Crystal record: HfZr2TiSi4O16 (P-4m2)

This crystal was derived from ZrSiO4 (I41/amd) by making a 1 + 1 superlattice of Zr and Ti (001) planes, then replacing 50% of the Ti by Hf in an ordered pattern.

How was it computed?
VASP relaxed the cell in HSE06, with PBE PAW potentials (O, Si, Ti_sv, Zr_sv, Hf_pv), a 520 eV cutoff, Gaussian smearing of 0.02 eV, 25% exact exchange screened at 0.2 1/Å, and energies, forces and stresses corrected to twice the k-points along each axis by r2SCAN's change. A copy was also relaxed with r2SCAN (VASP).

Computing times, on virtual CPUs of a shared AMD EPYC server
Method | k-points | One run
HSE06 (VASP) | 2×2×2 | 9.7 min on 16 CPUs
r2SCAN (VASP) | 4×4×4 | 4.9 min on 4 CPUs
LAK (VASP) | 4×4×4 | 9 min on 2 CPUs
MN15-L (VASP) | 4×4×4 | 20 min on 8 CPUs
HSEsol (VASP) | 2×2×2 | 6.4 min on 16 CPUs
HSE06+BSE (VASP) | 4×4×4 | 25 min on 16 CPUs
One run is the wall time to compute the 24-atom cell from scratch, at fixed geometry with those k-points, plus any analysis of its bands, orbitals and charges, which differs between methods. Semilocal runs correct the energies, forces and stresses of HSE06 (VASP) for a coarse k-mesh, and a single run's time leaves them out. The time of a method with +BSE in its name includes its semilocal bands and screening, but not the run whose gap it borrows.

Optical values are for the mean permittivity over polarisations, from direct transitions, broadened by 0.1 eV or more, and lack excitons, local fields and phonons. They have a k-mesh of their own (8×8×8), which can leave them a few per cent off. For HSE06 they come from its own bands, often on a coarser mesh. The onset of absorption is not the band gap. In tests on known crystals, it was typically 23% too low in PBEsol and 8% too low in r2SCAN, but 9% too high with the hybrid HSE06. The HSE06 k-mesh is coarse, which can put its gap about 0.1 eV off.

What does the calculation predict?
Band gap (eV): HSE06 gives 4.20, r2SCAN gives 2.88
Formation energy (eV/atom): HSE06 gives −3.241, r2SCAN gives −3.376
Volume per atom (Å³): HSE06 gives 10.53, r2SCAN gives 10.60
Onset of strong absorption (10 per μm), in eV: HSE06 gives 4.79, r2SCAN gives 3.78

In HSE06 the gap is indirect; the valence edge is mainly O p; the conduction edge is mainly Ti d. Excitons were added by the Bethe-Salpeter equation (HSE06+BSE, in VASP), on PBEsol bands moved rigidly to the gap of HSE06. A supercell's folded zone can make an indirect gap and its exciton count as direct. In tests, such excitons' binding energies lay up to 35% above those of published calculations. The ions are held still. In a polar crystal their screening weakens the real binding, at times severalfold if it is well under 1 eV. The equation's k-mesh and limited bands can put its refractive index 5% off, or 10% near the absorption edge. HSE06's gap is often 1 to 3 eV too narrow in a wide-gap crystal, and about 1 eV in a thin film, which puts the excitons too low by as much, and an index up to 15% too high. In HSE06+BSE, the lowest direct exciton's binding energy is 0.87 eV, the lowest bright exciton's energy is 3.68 eV, the onset of strong absorption is 3.79 eV and the mean refractive index at 589 nm is 2.11. The binding energy counts from the smallest direct gap, and that exciton is dark or weak.

What is known of its stability?
At 0 K, the machine-learned potential MACE-MPA-0+D3(BJ) finds no imaginary vibration at the zone centre. Its HSE06 energy of mixing from ZrTiSi2O8 and HfZrSi2O8 in the I-4m2 structure is +4 meV/atom.

Where are the atoms?
{"space_group": "P-4m2 (No. 115)", "abc_angstrom": [6.528, 6.528, 5.932], "angles": [90, 90, 90], "sites": [["O", "4k", 0.5, 0.1907, 0.069], ["O", "4j", 0.3146, 0, 0.428], ["O", "4k", 0.319, 0.5, 0.3131], ["O", "4j", 0, 0.1841, 0.1815], ["Si", "2g", 0.5, 0, 0.2467], ["Si", "1c", 0.5, 0.5, 0.5], ["Si", "1a", 0, 0, 0], ["Hf", "1d", 0, 0, 0.5], ["Ti", "1b", 0.5, 0.5, 0], ["Zr", "2g", 0, 0.5, 0.2503]]}